Relaxed structures: Co3Ge2S2

Shear strain was applied to Co3Ge2S2 between [0001] and [1-100]. The strain is the decrease of the right angle between them, in hundredths of a radian. Only the atoms relaxed in the strained cells.

Co3Ge2S2 (R-3m), +2.25% shear strain between [0001] and [1-100], spin-polarized, relaxed in PBEsol (GPAW):
{"group": "C2/m", "cell": {"a": 8.778, "b": 5.107, "c": 4.997, "beta": 124.22}, "sites": [["Co", "2c", 0, 0, 0.5], ["Co", "4e", 0.25, 0.25, 0], ["Ge", "2a", 0, 0, 0], ["Ge", "2d", 0, 0.5, 0.5], ["S", "4i", 0.2114, 0.5, 0.296]]}

Co3Ge2S2 (R-3m), +2.25% shear strain between [0001] and [1-100], spin-polarized, relaxed in LDA (CP2K):
{"group": "C2/m", "cell": {"a": 8.696, "b": 5.072, "c": 4.953, "beta": 124.09}, "sites": [["Co", "2c", 0, 0, 0.5], ["Co", "4e", 0.25, 0.25, 0], ["Ge", "2a", 0, 0, 0], ["Ge", "2d", 0, 0.5, 0.5], ["S", "4i", 0.2118, 0.5, 0.2955]]}

Co3Ge2S2 (R-3m), +4.5% shear strain between [0001] and [1-100], spin-polarized, relaxed in PBEsol (GPAW):
{"group": "C2/m", "cell": {"a": 8.842, "b": 5.107, "c": 4.943, "beta": 123.95}, "sites": [["Co", "2c", 0, 0, 0.5], ["Co", "4e", 0.25, 0.25, 0], ["Ge", "2a", 0, 0, 0], ["Ge", "2d", 0, 0.5, 0.5], ["S", "4i", 0.2137, 0.5, 0.301]]}

Co3Ge2S2 (R-3m), +4.5% shear strain between [0001] and [1-100], spin-polarized, relaxed in LDA (CP2K):
{"group": "C2/m", "cell": {"a": 8.759, "b": 5.072, "c": 4.9, "beta": 123.81}, "sites": [["Co", "2c", 0, 0, 0.5], ["Co", "4e", 0.25, 0.25, 0], ["Ge", "2a", 0, 0, 0], ["Ge", "2d", 0, 0.5, 0.5], ["S", "4i", 0.2141, 0.5, 0.3004]]}

Co3Ge2S2 (R-3m), +6.75% shear strain between [0001] and [1-100], spin-polarized, relaxed in PBEsol (GPAW):
{"group": "C2/m", "cell": {"a": 8.851, "b": 5.107, "c": 4.89, "beta": 123.15}, "sites": [["Co", "2c", 0, 0, 0.5], ["Co", "4f", 0.25, 0.25, 0.5], ["Ge", "2a", 0, 0, 0], ["Ge", "2d", 0, 0.5, 0.5], ["S", "4i", 0.2159, 0.5, 0.1259]]}

Co3Ge2S2 (R-3m), +6.75% shear strain between [0001] and [1-100], spin-polarized, relaxed in LDA (CP2K):
{"group": "C2/m", "cell": {"a": 8.79, "b": 5.072, "c": 4.847, "beta": 123.23}, "sites": [["Co", "2c", 0, 0, 0.5], ["Co", "4f", 0.25, 0.25, 0.5], ["Ge", "2a", 0, 0, 0], ["Ge", "2d", 0, 0.5, 0.5], ["S", "4i", 0.2163, 0.5, 0.1273]]}
